Relaxed structures: Ca4PAsBr2

In Ca4PAsBr2, every As atom was replaced by N, Sb or Bi. Each began in the structure of Ca4PAsBr2, and the atoms and the lattice relaxed within its symmetry.

Ca4PAsBr2 (P2/m), relaxed in r2SCAN+SOC (our DFT code):
{"group": "P2/m", "cell": {"a": 7.392, "b": 4.267, "c": 7.452, "beta": 109.31}, "sites": [["As", "1a", 0, 0, 0], ["Br", "1f", 0, 0.5, 0.5], ["Br", "1g", 0.5, 0, 0.5], ["Ca", "2m", 0.2686, 0, 0.7948], ["Ca", "2n", 0.2393, 0.5, 0.2066], ["P", "1e", 0.5, 0.5, 0]]}

Ca4PAsBr2 (P2/m), relaxed in mBEEF (VASP):
{"group": "P2/m", "cell": {"a": 7.472, "b": 4.299, "c": 7.563, "beta": 109.7}, "sites": [["As", "1a", 0, 0, 0], ["Br", "1f", 0, 0.5, 0.5], ["Br", "1g", 0.5, 0, 0.5], ["Ca", "2m", 0.2675, 0, 0.7956], ["Ca", "2n", 0.242, 0.5, 0.2047], ["P", "1e", 0.5, 0.5, 0]]}

Ca4PNBr2 (P2/m), relaxed in PBEsol (our DFT code):
{"group": "P2/m", "cell": {"a": 6.826, "b": 3.914, "c": 7.269, "beta": 108.58}, "sites": [["Br", "1f", 0, 0.5, 0.5], ["Br", "1g", 0.5, 0, 0.5], ["Ca", "2m", 0.2374, 0, 0.8088], ["Ca", "2n", 0.211, 0.5, 0.1884], ["N", "1a", 0, 0, 0], ["P", "1e", 0.5, 0.5, 0]]}

Ca4PNBr2 (P2/m), relaxed in r2SCAN+SOC (our DFT code):
{"group": "P2/m", "cell": {"a": 6.896, "b": 3.962, "c": 7.341, "beta": 108.63}, "sites": [["Br", "1f", 0, 0.5, 0.5], ["Br", "1g", 0.5, 0, 0.5], ["Ca", "2m", 0.2378, 0, 0.8106], ["Ca", "2n", 0.2112, 0.5, 0.1879], ["N", "1a", 0, 0, 0], ["P", "1e", 0.5, 0.5, 0]]}

Ca4PNBr2 (P2/m), relaxed in mBEEF (VASP):
{"group": "P2/m", "cell": {"a": 6.977, "b": 4.017, "c": 7.447, "beta": 109.45}, "sites": [["Br", "1f", 0, 0.5, 0.5], ["Br", "1g", 0.5, 0, 0.5], ["Ca", "2m", 0.2349, 0, 0.8144], ["Ca", "2n", 0.2161, 0.5, 0.1903], ["N", "1a", 0, 0, 0], ["P", "1e", 0.5, 0.5, 0]]}

Ca4PSbBr2 (P2/m), relaxed in PBEsol (our DFT code):
{"group": "P2/m", "cell": {"a": 7.42, "b": 4.326, "c": 7.545, "beta": 109.92}, "sites": [["Br", "1e", 0.5, 0.5, 0], ["Br", "1g", 0.5, 0, 0.5], ["Ca", "2m", 0.211, 0, 0.7244], ["Ca", "2n", 0.2169, 0.5, 0.2561], ["P", "1f", 0, 0.5, 0.5], ["Sb", "1a", 0, 0, 0]]}

Ca4PSbBr2 (P2/m), relaxed in r2SCAN+SOC (our DFT code):
{"group": "P2/m", "cell": {"a": 7.535, "b": 4.379, "c": 7.636, "beta": 109.93}, "sites": [["Br", "1e", 0.5, 0.5, 0], ["Br", "1g", 0.5, 0, 0.5], ["Ca", "2m", 0.209, 0, 0.7242], ["Ca", "2n", 0.2141, 0.5, 0.2552], ["P", "1f", 0, 0.5, 0.5], ["Sb", "1a", 0, 0, 0]]}

Ca4PSbBr2 (P2/m), relaxed in mBEEF (VASP):
{"group": "P2/m", "cell": {"a": 7.628, "b": 4.418, "c": 7.719, "beta": 109.89}, "sites": [["Br", "1e", 0.5, 0.5, 0], ["Br", "1g", 0.5, 0, 0.5], ["Ca", "2m", 0.2059, 0, 0.7237], ["Ca", "2n", 0.2139, 0.5, 0.2545], ["P", "1f", 0, 0.5, 0.5], ["Sb", "1a", 0, 0, 0]]}

Ca4PBiBr2 (P2/m), relaxed in PBEsol (our DFT code):
{"group": "P2/m", "cell": {"a": 7.446, "b": 4.353, "c": 7.614, "beta": 110.11}, "sites": [["Bi", "1a", 0, 0, 0], ["Br", "1e", 0.5, 0.5, 0], ["Br", "1g", 0.5, 0, 0.5], ["Ca", "2m", 0.212, 0, 0.7228], ["Ca", "2n", 0.2186, 0.5, 0.2606], ["P", "1f", 0, 0.5, 0.5]]}

Ca4PBiBr2 (P2/m), relaxed in r2SCAN+SOC (our DFT code):
{"group": "P2/m", "cell": {"a": 7.562, "b": 4.399, "c": 7.694, "beta": 110.11}, "sites": [["Bi", "1a", 0, 0, 0], ["Br", "1e", 0.5, 0.5, 0], ["Br", "1g", 0.5, 0, 0.5], ["Ca", "2m", 0.2098, 0, 0.723], ["Ca", "2n", 0.2153, 0.5, 0.2592], ["P", "1f", 0, 0.5, 0.5]]}

Ca4PBiBr2 (P2/m), relaxed in mBEEF (VASP):
{"group": "P2/m", "cell": {"a": 7.653, "b": 4.437, "c": 7.762, "beta": 109.94}, "sites": [["Bi", "1a", 0, 0, 0], ["Br", "1e", 0.5, 0.5, 0], ["Br", "1g", 0.5, 0, 0.5], ["Ca", "2m", 0.2066, 0, 0.7218], ["Ca", "2n", 0.2154, 0.5, 0.2578], ["P", "1f", 0, 0.5, 0.5]]}

Ca4PSbBr2 (P2/m), held on the lattice of Ca4PAsBr2, relaxed in r2SCAN (our DFT code):
{"group": "P2/m", "cell": {"a": 7.392, "b": 4.267, "c": 7.452, "beta": 109.31}, "sites": [["Br", "1f", 0, 0.5, 0.5], ["Br", "1g", 0.5, 0, 0.5], ["Ca", "2m", 0.276, 0, 0.7877], ["Ca", "2n", 0.2554, 0.5, 0.2198], ["P", "1e", 0.5, 0.5, 0], ["Sb", "1a", 0, 0, 0]]}

Ca4PSbBr2 (P2/m), held on the lattice of Ca4PAsBr2, relaxed in PBEsol (our DFT code):
{"group": "P2/m", "cell": {"a": 7.307, "b": 4.218, "c": 7.354, "beta": 109.34}, "sites": [["Br", "1f", 0, 0.5, 0.5], ["Br", "1g", 0.5, 0, 0.5], ["Ca", "2m", 0.2757, 0, 0.7859], ["Ca", "2n", 0.2564, 0.5, 0.2224], ["P", "1e", 0.5, 0.5, 0], ["Sb", "1a", 0, 0, 0]]}

Ca4PSbBr2 (P2/m), held on the lattice of Ca4PAsBr2, relaxed in r2SCAN+SOC (our DFT code):
{"group": "P2/m", "cell": {"a": 7.392, "b": 4.267, "c": 7.452, "beta": 109.31}, "sites": [["Br", "1f", 0, 0.5, 0.5], ["Br", "1g", 0.5, 0, 0.5], ["Ca", "2m", 0.276, 0, 0.7878], ["Ca", "2n", 0.2554, 0.5, 0.2198], ["P", "1e", 0.5, 0.5, 0], ["Sb", "1a", 0, 0, 0]]}

Ca4PSbBr2 (P2/m), held on the lattice of Ca4PAsBr2, relaxed in mBEEF (VASP):
{"group": "P2/m", "cell": {"a": 7.471, "b": 4.298, "c": 7.562, "beta": 109.69}, "sites": [["Br", "1f", 0, 0.5, 0.5], ["Br", "1g", 0.5, 0, 0.5], ["Ca", "2m", 0.2756, 0, 0.7904], ["Ca", "2n", 0.256, 0.5, 0.2171], ["P", "1e", 0.5, 0.5, 0], ["Sb", "1a", 0, 0, 0]]}
